Relaxed structures: HfTi3O8

In HfTi3O8, every Ti atom was replaced by V, Sn or W. Each began in the structure of HfTi3O8, and the atoms and the lattice relaxed within its symmetry.

HfV3O8 (P2/m), spin-polarized, relaxed in PBEsol (VASP):
{"group": "P2/m", "cell": {"a": 4.588, "b": 2.935, "c": 9.228, "beta": 90.28}, "sites": [["Hf", "1d", 0.5, 0, 0], ["O", "2m", 0.1878, 0, 0.1648], ["O", "2m", 0.2017, 0, 0.6451], ["O", "2n", 0.2869, 0.5, 0.8925], ["O", "2n", 0.2978, 0.5, 0.4038], ["V", "1g", 0.5, 0, 0.5], ["V", "2n", 0.0044, 0.5, 0.2628]]}

HfW3O8 (P2/m), relaxed in PBEsol (VASP):
{"group": "P2/m", "cell": {"a": 4.94, "b": 2.823, "c": 9.837, "beta": 90.89}, "sites": [["Hf", "1d", 0.5, 0, 0], ["O", "2m", 0.1967, 0, 0.1449], ["O", "2m", 0.2224, 0, 0.6422], ["O", "2n", 0.2775, 0.5, 0.3937], ["O", "2n", 0.2976, 0.5, 0.8908], ["W", "1g", 0.5, 0, 0.5], ["W", "2n", 0.0027, 0.5, 0.7466]]}
